Relaxed structures: Cd2OS

In Cd2OS, every Cd atom was replaced by Mg, Zn or Hg. Each began in the structure of Cd2OS, and the atoms and the lattice relaxed within its symmetry.

Cd2OS (Cm), relaxed in r2SCAN:
{"group": "Cm", "cell": {"a": 12.881, "b": 3.899, "c": 6.564, "beta": 102.65}, "sites": [["Cd", "2a", 0.005, 0, 0.0167], ["Cd", "2a", 0.2174, 0, 0.7133], ["Cd", "2a", 0.2399, 0.5, 0.1602], ["Cd", "2a", 0.4527, 0, 0.429], ["O", "2a", 0.1764, 0, 0.0194], ["O", "2a", 0.4129, 0.5, 0.2652], ["S", "2a", 0.1542, 0.5, 0.4765], ["S", "2a", 0.4197, 0, 0.7936]]}

Mg2OS (Cm), relaxed in r2SCAN:
{"group": "Cm", "cell": {"a": 11.975, "b": 3.626, "c": 6.124, "beta": 104.55}, "sites": [["Mg", "2a", 0.0158, 0, 0.0569], ["Mg", "2a", 0.2142, 0, 0.7149], ["Mg", "2a", 0.2424, 0.5, 0.1386], ["Mg", "2a", 0.4427, 0, 0.4208], ["O", "2a", 0.1808, 0, 0.0119], ["O", "2a", 0.4087, 0.5, 0.2712], ["S", "2a", 0.1495, 0.5, 0.4528], ["S", "2a", 0.4242, 0, 0.8068]]}

Mg2OS (Cm), relaxed in PBEsol:
{"group": "Cm", "cell": {"a": 11.956, "b": 3.618, "c": 6.118, "beta": 104.55}, "sites": [["Mg", "2a", 0.0174, 0, 0.0631], ["Mg", "2a", 0.2131, 0, 0.7106], ["Mg", "2a", 0.2437, 0.5, 0.1333], ["Mg", "2a", 0.4418, 0, 0.4248], ["O", "2a", 0.1807, 0, 0.0092], ["O", "2a", 0.4092, 0.5, 0.2754], ["S", "2a", 0.1487, 0.5, 0.4465], ["S", "2a", 0.4237, 0, 0.8111]]}

Mg2OS (Cm), relaxed in r2SCAN+D3(BJ)-ATM:
{"group": "Cm", "cell": {"a": 11.942, "b": 3.616, "c": 6.087, "beta": 104.95}, "sites": [["Mg", "2a", 0.0581, 0.5, 0.5781], ["Mg", "2a", 0.2576, 0, 0.864], ["Mg", "2a", 0.2857, 0.5, 0.2871], ["Mg", "2a", 0.483, 0.5, 0.9385], ["O", "2a", 0.0915, 0, 0.727], ["O", "2a", 0.3189, 0.5, 0.9896], ["S", "2a", 0.0755, 0.5, 0.1912], ["S", "2a", 0.3514, 0, 0.5508]]}

Zn2OS (Cm), relaxed in r2SCAN:
{"group": "Cm", "cell": {"a": 11.654, "b": 3.541, "c": 6.024, "beta": 101.65}, "sites": [["O", "2a", 0.175, 0, 0.0274], ["O", "2a", 0.4115, 0.5, 0.255], ["S", "2a", 0.1578, 0.5, 0.4933], ["S", "2a", 0.4204, 0, 0.7811], ["Zn", "2a", 0.0009, 0, 0.0011], ["Zn", "2a", 0.2184, 0, 0.729], ["Zn", "2a", 0.2386, 0.5, 0.1714], ["Zn", "2a", 0.4558, 0, 0.4155]]}

Zn2OS (Cm), relaxed in PBEsol:
{"group": "Cm", "cell": {"a": 11.612, "b": 3.524, "c": 6.008, "beta": 101.48}, "sites": [["O", "2a", 0.1746, 0, 0.0282], ["O", "2a", 0.4118, 0.5, 0.2545], ["S", "2a", 0.158, 0.5, 0.4945], ["S", "2a", 0.42, 0, 0.7796], ["Zn", "2a", 0.0003, 0, 0.9988], ["Zn", "2a", 0.2186, 0, 0.7296], ["Zn", "2a", 0.2385, 0.5, 0.1731], ["Zn", "2a", 0.4565, 0, 0.4157]]}

Zn2OS (Cm), relaxed in r2SCAN+D3(BJ)-ATM:
{"group": "Cm", "cell": {"a": 11.623, "b": 3.532, "c": 6.002, "beta": 101.74}, "sites": [["O", "2a", 0.1752, 0, 0.0274], ["O", "2a", 0.4115, 0.5, 0.2553], ["S", "2a", 0.1576, 0.5, 0.4927], ["S", "2a", 0.4204, 0, 0.7815], ["Zn", "2a", 0.0012, 0, 0.0019], ["Zn", "2a", 0.2184, 0, 0.7285], ["Zn", "2a", 0.2385, 0.5, 0.1709], ["Zn", "2a", 0.4554, 0, 0.4157]]}

Hg2OS (Cm), relaxed in PBEsol:
{"group": "Cm", "cell": {"a": 13.229, "b": 3.88, "c": 6.459, "beta": 103.92}, "sites": [["Hg", "2a", 0.0172, 0, 0.0521], ["Hg", "2a", 0.212, 0, 0.665], ["Hg", "2a", 0.254, 0.5, 0.1355], ["Hg", "2a", 0.4597, 0, 0.4945], ["O", "2a", 0.1718, 0, 0.9937], ["O", "2a", 0.4185, 0.5, 0.2842], ["S", "2a", 0.1395, 0.5, 0.425], ["S", "2a", 0.4056, 0, 0.8238]]}

Hg2OS (Cm), relaxed in r2SCAN+D3(BJ)-ATM:
{"group": "Cm", "cell": {"a": 13.239, "b": 3.872, "c": 6.509, "beta": 102.91}, "sites": [["Hg", "2a", 0.0198, 0, 0.0614], ["Hg", "2a", 0.2127, 0, 0.6618], ["Hg", "2a", 0.2555, 0.5, 0.1267], ["Hg", "2a", 0.4589, 0, 0.4983], ["O", "2a", 0.171, 0, 0.9906], ["O", "2a", 0.4173, 0.5, 0.2838], ["S", "2a", 0.1393, 0.5, 0.4252], ["S", "2a", 0.4038, 0, 0.8263]]}

Hg2OS (Cm), held on the lattice of Cd2OS, relaxed in r2SCAN:
{"group": "Cm", "cell": {"a": 12.881, "b": 3.9, "c": 6.562, "beta": 102.68}, "sites": [["Hg", "2a", 0.0201, 0, 0.0701], ["Hg", "2a", 0.2116, 0, 0.6551], ["Hg", "2a", 0.2542, 0.5, 0.1142], ["Hg", "2a", 0.4578, 0, 0.5031], ["O", "2a", 0.1713, 0, 0.9843], ["O", "2a", 0.4171, 0.5, 0.2918], ["S", "2a", 0.1411, 0.5, 0.4226], ["S", "2a", 0.4052, 0, 0.8327]]}

Hg2OS (Cm), held on the lattice of Cd2OS, relaxed in PBEsol:
{"group": "Cm", "cell": {"a": 12.791, "b": 3.862, "c": 6.55, "beta": 102.05}, "sites": [["Hg", "2a", 0.019, 0, 0.0671], ["Hg", "2a", 0.2124, 0, 0.6528], ["Hg", "2a", 0.2543, 0.5, 0.1165], ["Hg", "2a", 0.458, 0, 0.505], ["O", "2a", 0.1719, 0, 0.9823], ["O", "2a", 0.4172, 0.5, 0.2945], ["S", "2a", 0.1408, 0.5, 0.4204], ["S", "2a", 0.4048, 0, 0.8354]]}

Hg2OS (Cm), held on the lattice of Cd2OS, relaxed in r2SCAN+D3(BJ)-ATM:
{"group": "Cm", "cell": {"a": 12.863, "b": 3.896, "c": 6.511, "beta": 103.22}, "sites": [["Hg", "2a", 0.0202, 0, 0.0704], ["Hg", "2a", 0.211, 0, 0.6527], ["Hg", "2a", 0.2547, 0.5, 0.1126], ["Hg", "2a", 0.4583, 0, 0.5057], ["O", "2a", 0.1714, 0, 0.9833], ["O", "2a", 0.4177, 0.5, 0.2949], ["S", "2a", 0.14, 0.5, 0.4187], ["S", "2a", 0.405, 0, 0.8356]]}
